Relaxed structures: YAg

In YAg, a fraction x of the Ag atoms was replaced by In. Every composition used one cell of 6 atoms with 3 of these sites, and the atoms and the lattice relaxed.

Y3InAg2 (P-3m1), relaxed in LDA (GPAW):
{"group": "P-3m1", "cell": {"a": 5.036, "c": 6.256}, "sites": [["Ag", "2d", "1/3", "2/3", 0.7042], ["In", "1a", 0, 0, 0], ["Y", "1b", 0, 0, 0.5], ["Y", "2d", "1/3", "2/3", 0.1921]]}

Y3In2Ag (P-3m1), relaxed in LDA (GPAW):
{"group": "P-3m1", "cell": {"a": 5.125, "c": 6.308}, "sites": [["Ag", "1b", 0, 0, 0.5], ["In", "2d", "1/3", "2/3", 0.1736], ["Y", "1a", 0, 0, 0], ["Y", "2d", "1/3", "2/3", 0.6617]]}

YIn (R-3m), relaxed in PBEsol (VASP):
{"group": "R-3m", "cell": {"a": 5.242, "c": 6.416}, "sites": [["In", "3a", 0, 0, 0], ["Y", "3b", 0, 0, 0.5]]}

YIn (R-3m), relaxed in LDA (GPAW):
{"group": "R-3m", "cell": {"a": 5.17, "c": 6.329}, "sites": [["In", "3a", 0, 0, 0], ["Y", "3b", 0, 0, 0.5]]}
